Crystal record: NaLi3Ga4S8 (P-4)

This crystal was built from NaBiS2 (Fdd2) by replacing Bi by Ga, then replacing 75% of the Na by Li in an ordered pattern.

Method
The geometry is from PBEsol (GPAW, 400 eV cutoff) under symmetry constraints. Single-point runs followed with the hybrid HSE06@PBE (GPAW). Values from the machine-learned potential PET-MAD-S 1.6 follow a separate relaxation.

Computing times, on virtual CPUs of a shared server
Method | k-points | One run
PBEsol (GPAW) | 4×4×3 | 2 min on 2 CPUs
HSE06@PBE (GPAW) | 2×2×2 | 2.1 min on 2 CPUs
PET-MAD-S 1.6 | n/a | under 1 s on 1 CPU
One run is the wall time to compute the 16-atom cell from scratch, at fixed geometry with those k-points, plus any analysis of its bands, orbitals and charges, which differs between methods.

The cell's proportions changed by 22% as it relaxed. The formation energy's elemental references include the S8 molecule.

Structure
data_NaLi3Ga4S8
_symmetry_space_group_name_H-M 'P-4'
_symmetry_Int_Tables_number 81
_cell_length_a 5.784
_cell_length_b 5.784
_cell_length_c 10.046
_cell_angle_alpha 90
_cell_angle_beta 90
_cell_angle_gamma 90
loop_
_atom_site_label
_atom_site_fract_x
_atom_site_fract_y
_atom_site_fract_z
Li1 0 0.5 0.2576
Na1 0 0 0
Li2 0.5 0.5 0.5
S1 0.7147 0.2637 0.1357
S2 0.2491 0.2238 0.3772
Ga1 0 0 0.5
Ga2 0.5 0.5 0
Ga3 0.5 0 0.2546

Stability
At 0 K, PET-MAD-S 1.6 finds no imaginary vibration in a supercell of 64 atoms.

Properties
Property | Method and value
Band gap (eV) | PBEsol gives 2.81, HSE06@PBE gives 3.92
Formation energy (eV/atom) | PBEsol gives −1.002, PET-MAD-S 1.6 gives −1.190
Volume per atom (Å³) | PBEsol gives 21.01, PET-MAD-S 1.6 gives 20.93
Bulk modulus (GPa) | PET-MAD-S 1.6 gives 45
Harmonic-mean electron mass (m_e) | PBEsol gives 0.327
Harmonic-mean hole mass (m_e) | PBEsol gives 0.60

In PBEsol the gap is direct in this ordered cell; the valence edge is mainly S p; the conduction edge is mainly S s, Ga s and S p.